Computed properties of SrCa2Cd (P4mm)

This crystal was modelled from SrCa2Au (P4mm) by replacing Au by Cd.

How was it computed?
The geometry is from r2SCAN (our DFT code, 500 eV cutoff) under symmetry constraints. Values from PBEsol (our DFT code) follow a separate relaxation.

Computing times, on virtual CPUs of a shared AMD EPYC server
Method | k-points | One run
r2SCAN (our DFT code) | 10×10×4 | 64 s on 1 CPU
PBEsol (our DFT code) | 10×10×4 | 33 s on 1 CPU
r2SCAN+SOC (our DFT code) | 10×10×4 | 76 s on 2 CPUs
TM (VASP) | 10×10×4 | not given
HSE06 (our DFT code) | 8×8×3 | 86 s on 2 CPUs
HSEsol (our DFT code) | 8×8×3 | 92 s on 2 CPUs
One run is the wall time to compute the 4-atom cell from scratch, at fixed geometry with those k-points, plus any analysis of its bands, orbitals and charges, which differs between methods.

The plasma energy is the unscreened one, from the bands' slopes on the Fermi surface, which was sampled on a fine grid of its own, and not on the k-mesh. It is not the plasmon's energy, which is shifted by transitions between bands. Among metals that have been measured, Drude fits to optical data mostly come within 10% of such values for simple and noble metals. They are up to about 40% lower for transition metals and their compounds, and lower still for strongly correlated ones. The mean over directions is a root mean square. The resistivity is only the part that phonons cause in a perfect, ordered crystal, by the Boltzmann equation with harmonic phonons and no thermal expansion. In tests, half of 74 compounds measured 1.1 to 2 times r2SCAN's value, or 1.2 to 2.1 times PBEsol's, in part from their defects. A quarter measured more, carbides often several times as much, and a few about a third less than was computed. The mean over directions is the inverse of the mean conductivity, and is near a polycrystal's value.

Where are the atoms?
The crystal is tetragonal (P4mm). Its primitive cell in extended XYZ format, in Å:
4
Lattice="4.0026 0 0 0 4.0026 0 0 0 9.5601" pbc="T T T"
Ca 0 0 3.649
Ca 2.001 2.001 6.377
Sr 0 0 9.447
Cd 2.001 2.001 1.955

What is known of its stability?
At 0 K, r2SCAN finds no imaginary vibration in a supercell of 128 atoms.

What does the calculation predict?
Method | Formation energy (eV/atom) | Volume per atom (Å³) | Resistivity from phonons at 300 K (mean over directions), in μΩ cm | Drude plasma energy (mean over directions), in eV
r2SCAN | −0.179 | 38.29 | 19.3 | 3.97
PBEsol | −0.164 | 36.27 | 25.0 | 3.59

It has no band gap in r2SCAN. It has none in HSE06 or HSEsol either.